Relaxed structures: Ta2O5

Biaxial strain was applied to Ta2O5 in the (001) plane. Positive strain is tensile. The atoms and the rest of the lattice relaxed, so that the only stress is the imposed one.

Ta2O5 (Cmmm), -1.6% biaxial strain in the (001) plane, relaxed in LDA (VASP):
{"group": "Cmmm", "cell": {"a": 3.76, "b": 12.742, "c": 3.856}, "sites": [["O", "2a", 0, 0, 0], ["O", "4i", 0, 0.3148, 0], ["O", "4j", 0, 0.1501, 0.5], ["Ta", "4i", 0, 0.1465, 0]]}

Ta2O5 (Cmmm), -0.8% biaxial strain in the (001) plane, relaxed in LDA (VASP):
{"group": "Cmmm", "cell": {"a": 3.791, "b": 12.846, "c": 3.852}, "sites": [["O", "2a", 0, 0, 0], ["O", "4i", 0, 0.3147, 0], ["O", "4j", 0, 0.1502, 0.5], ["Ta", "4i", 0, 0.1464, 0]]}

Ta2O5 (Cmmm), +0.8% biaxial strain in the (001) plane, relaxed in LDA (VASP):
{"group": "Cmmm", "cell": {"a": 3.852, "b": 13.053, "c": 3.845}, "sites": [["O", "2b", 0, 0.5, 0], ["O", "4i", 0, 0.1855, 0], ["O", "4j", 0, 0.3496, 0.5], ["Ta", "4i", 0, 0.3538, 0]]}

Ta2O5 (Cmmm), +1.6% biaxial strain in the (001) plane, relaxed in LDA (VASP):
{"group": "Cmmm", "cell": {"a": 3.883, "b": 13.157, "c": 3.842}, "sites": [["O", "2b", 0, 0.5, 0], ["O", "4i", 0, 0.1856, 0], ["O", "4j", 0, 0.3494, 0.5], ["Ta", "4i", 0, 0.3539, 0]]}

Ta2O5 (Cmmm), +1.6% biaxial strain in the (001) plane, other dimensions held, relaxed in LDA (VASP):
{"group": "Cmmm", "cell": {"a": 3.883, "b": 13.157, "c": 3.848}, "sites": [["O", "2b", 0, 0.5, 0], ["O", "4i", 0, 0.1857, 0], ["O", "4j", 0, 0.3497, 0.5], ["Ta", "4i", 0, 0.3539, 0]]}
